Relaxed structures: Sc8As3Te3Se

One point defect at a time was put into Sc8As3Te3Se: Te vacancy; Te interstitial. The perfect cell has 30 atoms. Its lattice was held, and the atoms relaxed.

Sc8As3Te3Se (R-3m), relaxed in r2SCAN:
{"group": "R-3m", "cell": {"a": 7.865, "c": 19.798}, "sites": [["As", "9d", 0, 0.5, 0.5], ["Sc", "6c", 0, 0, 0.2368], ["Sc", "18h", 0.0087, 0.5043, 0.7595], ["Se", "3b", 0, 0, 0.5], ["Te", "9e", 0, 0.5, 0]]}

Sc8As3Te3Se (R-3m), relaxed in PBEsol:
{"group": "R-3m", "cell": {"a": 7.766, "c": 19.591}, "sites": [["As", "9d", 0, 0.5, 0.5], ["Sc", "6c", 0, 0, 0.2372], ["Sc", "18h", 0.0062, 0.5031, 0.7594], ["Se", "3b", 0, 0, 0.5], ["Te", "9e", 0, 0.5, 0]]}

A neutral Te vacancy in Sc8As3Te3Se (R-3m), 30-atom cell, relaxed in r2SCAN:
{"group": "C2/m", "cell": {"a": 13.623, "b": 7.865, "c": 13.958, "beta": 108.99}, "sites": [["As", "4i", 0.2484, 0.5, 0.7435], ["As", "8j", 0.0001, 0.2498, 0.7472], ["Sc", "4i", 0.1139, 0.5, 0.3642], ["Sc", "4i", 0.1167, 0, 0.3613], ["Sc", "4i", 0.1167, 0, 0.856], ["Sc", "4i", 0.1192, 0.5, 0.8532], ["Sc", "8j", 0.1232, 0.2552, 0.6325], ["Sc", "8j", 0.1288, 0.2435, 0.1427], ["Se", "4i", 0.2493, 0, 0.7449], ["Te", "2b", 0, 0.5, 0], ["Te", "4e", 0.25, 0.25, 0], ["Te", "4f", 0.25, 0.25, 0.5]]}

A neutral Te vacancy in Sc8As3Te3Se (R-3m), 30-atom cell, relaxed in PBEsol:
{"group": "C2/m", "cell": {"a": 13.452, "b": 7.766, "c": 13.809, "beta": 108.95}, "sites": [["As", "4i", 0.2481, 0.5, 0.7431], ["As", "8j", 0.0001, 0.2497, 0.2527], ["Sc", "4i", 0.1157, 0.5, 0.364], ["Sc", "4i", 0.1173, 0, 0.362], ["Sc", "4i", 0.118, 0, 0.8563], ["Sc", "4i", 0.1194, 0.5, 0.8539], ["Sc", "8j", 0.1234, 0.2538, 0.6321], ["Sc", "8j", 0.1297, 0.2455, 0.1425], ["Se", "4i", 0.2488, 0, 0.7447], ["Te", "2b", 0, 0.5, 0], ["Te", "4e", 0.25, 0.25, 0], ["Te", "4f", 0.25, 0.25, 0.5]]}

A neutral Te interstitial in Sc8As3Te3Se (R-3m), 30-atom cell, relaxed in r2SCAN:
{"group": "R-3m", "cell": {"a": 7.865, "c": 39.596}, "sites": [["As", "18h", 0.0001, 0.5001, 0.2492], ["Sc", "6c", 0, 0, 0.1193], ["Sc", "6c", 0, 0, 0.382], ["Sc", "18h", 0.004, 0.502, 0.6186], ["Sc", "18h", 0.0113, 0.5056, 0.121], ["Se", "6c", 0, 0, 0.248], ["Te", "3a", 0, 0, 0], ["Te", "9d", 0, 0.5, 0.5], ["Te", "9e", 0, 0.5, 0]]}

A neutral Te interstitial in Sc8As3Te3Se (R-3m), 30-atom cell, relaxed in PBEsol:
{"group": "R-3m", "cell": {"a": 7.766, "c": 39.183}, "sites": [["As", "18h", 0.0004, 0.5002, 0.2492], ["Sc", "6c", 0, 0, 0.1195], ["Sc", "6c", 0, 0, 0.3817], ["Sc", "18h", 0.0025, 0.5012, 0.6187], ["Sc", "18h", 0.0087, 0.5044, 0.1211], ["Se", "6c", 0, 0, 0.2479], ["Te", "3a", 0, 0, 0], ["Te", "9d", 0, 0.5, 0.5], ["Te", "9e", 0, 0.5, 0]]}
